Monoclinic Sc10InGaN12 from first principles

Sc10InGaN12 was modelled from Sc5InN6 (P2/m; itself made from ScN by substitution) by replacing 50% of the In by Ga in an ordered pattern.

Structure relaxed by PBE in the program VASP. Also run on that structure: the hybrid HSE06 (VASP). Relaxed separately: the machine-learned potential PET-OMAD-S.

Computing times, on virtual CPUs of a shared server
Method | k-points | One run
PBE (VASP) | 4×4×4 | 4.4 min on 4 CPUs
revTPSS (VASP) | 4×4×4 | 5.8 min on 16 CPUs
HSE06 (VASP) | 2×2×2 | 9.1 min on 16 CPUs
PET-OMAD-S | n/a | under 1 s on 1 CPU
One run is the wall time to compute the 24-atom cell from scratch, at fixed geometry with those k-points, plus any analysis of its bands, orbitals and charges, which differs between methods.

Band gap (eV): PBE gives 0.44, HSE06 gives 1.48
Formation energy (eV/atom): PBE gives −1.540, PET-OMAD-S gives −1.727
Volume per atom (Å³): PBE gives 11.54, PET-OMAD-S gives 11.13
Bulk modulus (GPa): PET-OMAD-S gives 196
Harmonic-mean electron mass (m_e): PBE gives 0.260
Harmonic-mean hole mass (m_e): PBE gives 0.41

In PBE the gap is direct in this ordered cell; the valence edge is mainly N p; the conduction edge is mainly Sc d.

At 0 K, PET-OMAD-S finds no imaginary vibration at the zone centre.

data_Sc10InGaN12
_symmetry_space_group_name_H-M 'C2/m'
_symmetry_Int_Tables_number 12
_cell_length_a 11.086
_cell_length_b 6.397
_cell_length_c 9.536
_cell_angle_alpha 90
_cell_angle_beta 125.01
_cell_angle_gamma 90
loop_
_atom_site_label
_atom_site_fract_x
_atom_site_fract_y
_atom_site_fract_z
N1 0.0009 0.2412 0.6673
N2 0.2524 0 0.6668
N3 0.2414 0 0.3278
N4 0.2521 0 0.0027
N5 0 0.2531 0
Sc1 0.2499 0.251 0.1677
Sc2 0.0006 0 0.8323
Sc3 0.4995 0 0.1662
Sc4 0.25 0.25 0.5
Ga1 0 0 0.5
In1 0 0.5 0.5

Sc has 6 N at 2.20 to 2.30 Å; In has 6 N at 2.29 to 2.35 Å; Ga has 6 N at 2.22 to 2.29 Å.